Relaxed structures: TiO2

Biaxial strain was applied to TiO2 in the (0001) plane. Positive strain is tensile. The atoms and the rest of the lattice relaxed, so that the only stress is the imposed one.

TiO2 (P6422), -1% biaxial strain in the (0001) plane, relaxed in PBEsol (Quantum ESPRESSO):
{"group": "P6_422", "cell": {"a": 5.651, "c": 6.353}, "sites": [["O", "6j", 0.2117, 0.4235, 0.5], ["Ti", "3c", 0, 0.5, "1/3"]]}

TiO2 (P6422), -2% biaxial strain in the (0001) plane, relaxed in PBEsol (Quantum ESPRESSO):
{"group": "P6_422", "cell": {"a": 5.594, "c": 6.434}, "sites": [["O", "6j", 0.2108, 0.4216, 0.5], ["Ti", "3c", 0, 0.5, "1/3"]]}

TiO2 (P6422), -3% biaxial strain in the (0001) plane, relaxed in PBEsol (Quantum ESPRESSO):
{"group": "P6_422", "cell": {"a": 5.537, "c": 6.513}, "sites": [["O", "6j", 0.2098, 0.4196, 0.5], ["Ti", "3c", 0, 0.5, "1/3"]]}

TiO2 (P6422), -3% biaxial strain in the (0001) plane, other dimensions held, relaxed in PBEsol (Quantum ESPRESSO):
{"group": "P6_422", "cell": {"a": 5.537, "c": 6.271}, "sites": [["O", "6j", 0.2057, 0.4113, 0.5], ["Ti", "3c", 0, 0.5, "1/3"]]}
